Relaxed structures: NbVO5

The amount of Ta in NbVO5 was varied, by putting it in place of one V atom in cells of 56 and 28 atoms. In each cell the atoms and the lattice relaxed.

NbVO5 (P21/m), relaxed in r2SCAN+D3(BJ)-ATM:
{"group": "P2_1/m", "cell": {"a": 4.019, "b": 3.691, "c": 12.293, "beta": 90.36}, "sites": [["Nb", "2e", 0.0716, 0.75, 0.8865], ["O", "2e", 0.0017, 0.75, 0.0673], ["O", "2e", 0.0085, 0.75, 0.7332], ["O", "2e", 0.0119, 0.25, 0.5648], ["O", "2e", 0.4875, 0.25, 0.1113], ["O", "2e", 0.4967, 0.75, 0.5935], ["V", "2e", 0.1038, 0.75, 0.5926]]}

Ta substituting for V in NbVO5 (P21/m), 12.5% Ta, relaxed in HSE06:
56
Lattice="8.0891 0 -0.0279 4.0446 -7.4127 -0.014 -4.0061 0 -12.2823" pbc="T T T"
O 0.035 -4.633 -11.454
O 0.033 -0.93 -11.467
O 4.078 -0.924 -11.481
O 4.08 -4.633 -11.449
O 2.024 -6.492 -10.935
Nb 3.772 -6.496 -10.918
O 6.07 -6.488 -10.946
Nb 7.819 -6.491 -10.949
O -2.019 -2.778 -10.918
Nb -0.27 -2.775 -10.921
O 2.024 -2.774 -10.935
Nb 3.772 -2.77 -10.918
O 8.094 -6.526 -9.066
O 4.034 -6.49 -9.039
O 4.034 -2.776 -9.039
O 0.004 -2.74 -9.038
O 6.143 -6.515 -7.363
V 7.697 -6.528 -7.358
O 6.143 -2.751 -7.363
O 2.088 -6.47 -7.324
V 3.645 -6.466 -7.319
O 2.088 -2.796 -7.324
V 3.645 -2.8 -7.319
V -0.392 -2.738 -7.33
O 4.026 -4.633 -6.978
O 8.04 -4.633 -7.025
O 4.012 -0.952 -6.969
O -0.033 -0.902 -6.955
O 4.111 -6.483 -5.391
O 8.146 -6.548 -5.417
O 4.111 -2.783 -5.391
O 0.057 -2.718 -5.389
O 2.182 -4.633 -4.953
V 4.416 -4.633 -5.001
O 5.994 -4.633 -5.037
Ta 8.529 -4.633 -5.03
V 4.468 -0.973 -5.028
V 0.423 -0.88 -5.014
O 1.979 -0.907 -5.005
O 6.023 -0.946 -5.019
O 4.158 -4.633 -3.257
O 0.039 -0.914 -3.283
O 4.083 -0.939 -3.296
O 8.081 -4.633 -3.176
Nb 4.36 -4.633 -1.374
O 10.166 -4.633 -1.359
Nb 0.294 -0.927 -1.398
O 2.045 -0.923 -1.385
Nb 4.339 -0.927 -1.412
O 6.09 -0.93 -1.399
O 6.103 -4.633 -1.293
Nb 8.414 -4.633 -1.339
O 4.042 -6.493 -0.837
O 8.096 -6.5 -0.83
O 4.042 -2.773 -0.837
O 8.096 -2.766 -0.83

Ta substituting for V in NbVO5 (P21/m), 12.5% Ta, relaxed in PBEsol:
56
Lattice="7.9517 0 -0.0122 3.9758 -7.4178 -0.0061 -3.9623 0 -12.3804" pbc="T T T"
O 0.014 -0.93 -11.563
O 3.99 -0.925 -11.569
O 0.009 -4.636 -11.547
O 3.996 -4.636 -11.532
O 1.943 -6.493 -11.02
Nb 3.727 -6.499 -10.99
O 5.92 -6.496 -11.013
Nb 7.704 -6.495 -11.01
O -2.032 -2.776 -11.001
Nb -0.247 -2.777 -10.998
O 1.943 -2.779 -11.02
Nb 3.727 -2.773 -10.99
O 3.934 -6.495 -9.1
O 7.932 -6.533 -9.118
O 3.934 -2.778 -9.1
O -0.02 -2.739 -9.106
O 1.993 -6.474 -7.353
V 3.583 -6.471 -7.363
O 5.976 -6.516 -7.391
V 7.563 -6.534 -7.393
O 1.993 -2.798 -7.353
V 3.583 -2.801 -7.363
O 5.976 -2.756 -7.391
V -0.389 -2.738 -7.381
O 7.896 -4.636 -7.07
O 3.951 -4.636 -7.029
O 3.936 -0.951 -7.022
O -0.039 -0.903 -7.016
O 7.986 -6.555 -5.431
O 4.032 -6.486 -5.413
O 4.032 -2.786 -5.413
O 0.035 -2.717 -5.419
O 5.943 -4.636 -5.078
Ta 8.344 -4.636 -5.059
V 4.372 -0.972 -5.054
O 5.96 -0.935 -5.055
O 2.157 -4.636 -4.992
V 4.326 -4.636 -5.031
V 0.396 -0.883 -5.048
O 1.984 -0.919 -5.048
O 4.1 -4.636 -3.274
O 0.042 -0.909 -3.303
O 4.018 -0.945 -3.309
O 7.934 -4.636 -3.191
Nb 4.246 -4.636 -1.38
Nb 0.248 -0.926 -1.408
O 2.036 -0.92 -1.388
Nb 4.224 -0.928 -1.414
O 6.011 -0.934 -1.394
O 2.061 -4.636 -1.345
O 6.023 -4.636 -1.277
Nb 8.226 -4.636 -1.343
O 3.966 -6.496 -0.827
O 7.957 -6.504 -0.815
O 3.966 -2.776 -0.827
O 7.957 -2.768 -0.815

Ta substituting for V in NbVO5 (P21/m), 12.5% Ta, relaxed in r2SCAN:
56
Lattice="8.0198 0 -0.019 4.0099 -7.4256 -0.0095 -3.9856 0 -12.3818" pbc="T T T"
O 0.022 -0.931 -11.558
O 4.031 -0.926 -11.568
O 0.017 -4.641 -11.545
O 4.039 -4.641 -11.536
O 1.974 -6.5 -11.026
Nb 3.746 -6.506 -10.995
O 5.985 -6.502 -11.023
Nb 7.758 -6.502 -11.019
O -2.035 -2.78 -11.004
Nb -0.262 -2.78 -11
O 1.974 -2.782 -11.026
Nb 3.746 -2.776 -10.995
O 3.978 -6.501 -9.105
O 8.01 -6.538 -9.126
O 3.978 -2.781 -9.105
O -0.01 -2.744 -9.107
O 2.029 -6.482 -7.362
V 3.611 -6.478 -7.37
O 6.047 -6.524 -7.402
V 7.626 -6.539 -7.404
O 2.029 -2.8 -7.362
V 3.611 -2.804 -7.37
O 6.047 -2.758 -7.402
V -0.394 -2.743 -7.385
O 7.97 -4.641 -7.073
O 3.989 -4.641 -7.032
O 3.976 -0.952 -7.025
O -0.034 -0.904 -7.016
O 8.062 -6.56 -5.442
O 4.07 -6.493 -5.422
O 4.07 -2.789 -5.422
O 0.042 -2.722 -5.423
O 5.982 -4.641 -5.086
Ta 8.433 -4.641 -5.062
V 4.422 -0.971 -5.06
V 0.412 -0.885 -5.05
O 1.992 -0.918 -5.051
O 6.002 -0.939 -5.061
O 2.168 -4.641 -4.99
V 4.377 -4.641 -5.036
O 4.138 -4.641 -3.28
O 0.043 -0.912 -3.307
O 4.053 -0.944 -3.317
O 8.003 -4.641 -3.2
Nb 4.304 -4.641 -1.385
Nb 8.319 -4.641 -1.352
Nb 0.273 -0.927 -1.412
O 2.048 -0.921 -1.389
Nb 4.283 -0.929 -1.422
O 6.058 -0.935 -1.399
O 2.076 -4.641 -1.349
O 6.07 -4.641 -1.282
O 4.002 -6.503 -0.838
O 8.027 -6.511 -0.828
O 4.002 -2.779 -0.838
O 8.027 -2.771 -0.828

Ta substituting for V in NbVO5 (P21/m), 12.5% Ta, relaxed in r2SCAN+D3(BJ)-ATM:
56
Lattice="7.9939 0 -0.0184 3.997 -7.414 -0.0092 -3.9736 0 -12.3713" pbc="T T T"
O 4.019 -0.924 -11.559
O 0.015 -4.634 -11.535
O 4.028 -4.634 -11.526
O 0.022 -0.929 -11.55
O 1.963 -6.488 -11.017
Nb 3.737 -6.496 -10.984
O 5.961 -6.493 -11.01
Nb 7.735 -6.492 -11.007
O -2.033 -2.775 -10.992
Nb -0.259 -2.775 -10.989
O 1.963 -2.779 -11.017
Nb 3.737 -2.772 -10.984
O 3.963 -6.491 -9.095
O 7.986 -6.529 -9.117
O 3.963 -2.777 -9.095
O -0.008 -2.739 -9.099
O 2.016 -6.472 -7.353
V 3.598 -6.468 -7.363
O 6.023 -6.513 -7.397
V 7.601 -6.529 -7.397
O 2.016 -2.795 -7.353
V 3.598 -2.8 -7.363
O 6.023 -2.755 -7.397
V -0.393 -2.738 -7.379
O 7.945 -4.634 -7.068
O 3.976 -4.634 -7.027
O 3.963 -0.951 -7.02
O -0.034 -0.903 -7.011
O 8.033 -6.55 -5.436
O 4.057 -6.483 -5.415
O 4.057 -2.784 -5.415
O 0.039 -2.717 -5.417
O 5.969 -4.634 -5.085
Ta 8.404 -4.634 -5.056
V 4.407 -0.969 -5.055
O 5.988 -0.935 -5.056
O 2.165 -4.634 -4.982
V 4.363 -4.634 -5.031
V 0.41 -0.884 -5.046
O 1.991 -0.918 -5.047
O 4.13 -4.634 -3.277
O 0.042 -0.91 -3.305
O 4.039 -0.943 -3.315
O 7.97 -4.634 -3.197
O 2.073 -4.634 -1.353
Nb 4.288 -4.634 -1.384
Nb 8.289 -4.634 -1.352
Nb 0.268 -0.926 -1.412
O 2.045 -0.918 -1.389
Nb 4.265 -0.928 -1.421
O 6.042 -0.935 -1.398
O 6.054 -4.634 -1.276
O 3.987 -6.493 -0.836
O 8.002 -6.501 -0.827
O 3.987 -2.774 -0.836
O 8.002 -2.767 -0.827

Ta substituting for V in NbVO5 (P21/m), 25% Ta, relaxed in HSE06:
28
Lattice="-4.0164 -3.7234 0.0096 4.0164 -3.7234 -0.0096 -0.0249 3.7234 12.3935" pbc="T T T"
O -0.01 -4.654 0.854
O -0.01 -0.931 0.855
Nb -0.299 -6.512 1.388
O -2.05 -2.795 1.383
Nb -0.299 -2.797 1.388
O 1.966 -2.79 1.373
O -0.041 -2.788 3.274
O -0.041 0.926 3.274
O -1.976 -2.758 4.992
V -0.419 -2.754 4.986
O 2.041 -2.828 4.982
V -0.419 0.893 4.986
O -0.086 -4.654 5.345
O -0.044 -0.931 5.329
O 0.026 -2.745 6.942
O 0.026 0.883 6.942
Ta 0.386 -4.654 7.347
O 1.901 -0.931 7.329
O -1.886 -0.931 7.404
V 0.319 -0.931 7.373
O 0.081 -0.931 9.125
O -0.036 -4.654 9.216
Nb 0.265 -0.931 11.021
O -1.986 -0.931 11.057
O 2.013 -0.931 11.098
Nb 0.272 2.793 11.061
O -0.021 -2.785 11.593
O -0.021 0.924 11.593

Ta substituting for V in NbVO5 (P21/m), 25% Ta, relaxed in PBEsol:
28
Lattice="-3.959 -3.727 0.0037 3.959 -3.727 -0.0037 -0.0059 3.727 12.4727" pbc="T T T"
O -0.01 -4.659 0.847
O 0.001 -0.932 0.854
Nb -0.253 -6.519 1.397
O -2.04 -2.792 1.385
Nb -0.253 -2.798 1.397
O 1.919 -2.799 1.381
O -0.044 -2.792 3.293
O -0.044 0.928 3.293
O -1.981 -2.762 5.039
V -0.392 -2.757 5.022
O 1.978 -2.829 5.036
V -0.392 0.893 5.022
O -0.071 -4.659 5.37
O -0.029 -0.932 5.354
O 0.034 -2.743 6.995
O 0.034 0.88 6.995
Ta 0.363 -4.659 7.387
O -1.83 -0.932 7.444
V 0.32 -0.932 7.424
O 1.941 -0.932 7.367
O 0.109 -0.932 9.186
O -0.024 -4.659 9.268
O -1.92 -0.932 11.12
Nb 0.243 -0.932 11.092
Nb 0.246 2.795 11.124
O 2.025 -0.932 11.184
O -0.006 -2.789 11.671
O -0.006 0.925 11.671

Ta substituting for V in NbVO5 (P21/m), 25% Ta, relaxed in r2SCAN:
28
Lattice="-3.99 -3.73 0.0065 3.99 -3.73 -0.0065 -0.0148 3.73 12.4822" pbc="T T T"
O -0.015 -4.662 0.855
O 0.002 -0.932 0.86
Nb -0.278 -6.525 1.402
O -2.053 -2.792 1.386
Nb -0.278 -2.8 1.402
O 1.937 -2.803 1.38
O -0.045 -2.796 3.297
O -0.045 0.931 3.297
O -1.989 -2.765 5.041
V -0.407 -2.76 5.024
O 2.001 -2.83 5.035
V -0.407 0.895 5.024
O -0.074 -4.662 5.381
O -0.034 -0.932 5.359
O 0.03 -2.747 6.999
O 0.03 0.882 6.999
Ta 0.374 -4.662 7.398
V 0.327 -0.932 7.428
O 1.936 -0.932 7.37
O -1.86 -0.932 7.455
O 0.104 -0.932 9.19
O -0.032 -4.662 9.274
O -1.948 -0.932 11.127
Nb 0.258 -0.932 11.097
Nb 0.26 2.797 11.13
O 2.027 -0.932 11.192
O -0.014 -2.791 11.674
O -0.014 0.926 11.674

Ta substituting for V in NbVO5 (P21/m), 25% Ta, relaxed in r2SCAN+D3(BJ)-ATM:
28
Lattice="-3.9776 -3.7243 0.0063 3.9776 -3.7243 -0.0063 -0.0142 3.7243 12.4697" pbc="T T T"
O -0.019 -4.655 0.853
O 0.007 -0.931 0.859
Nb -0.274 -6.515 1.401
O -2.05 -2.783 1.386
Nb -0.274 -2.796 1.401
O 1.927 -2.803 1.38
O -0.044 -2.792 3.295
O -0.044 0.93 3.295
O -1.987 -2.759 5.037
V -0.406 -2.756 5.019
O 1.99 -2.827 5.03
V -0.406 0.894 5.019
O -0.074 -4.655 5.374
O -0.033 -0.931 5.353
O 0.029 -2.742 6.993
O 0.029 0.88 6.993
Ta 0.372 -4.655 7.391
V 0.327 -0.931 7.42
O 1.937 -0.931 7.358
O -1.849 -0.931 7.45
O 0.11 -0.931 9.18
O 3.939 -0.931 9.258
O -1.938 -0.931 11.109
Nb 0.255 -0.931 11.086
Nb 0.257 2.793 11.118
O 2.026 -0.931 11.186
O -0.013 -2.787 11.663
O -0.013 0.925 11.663
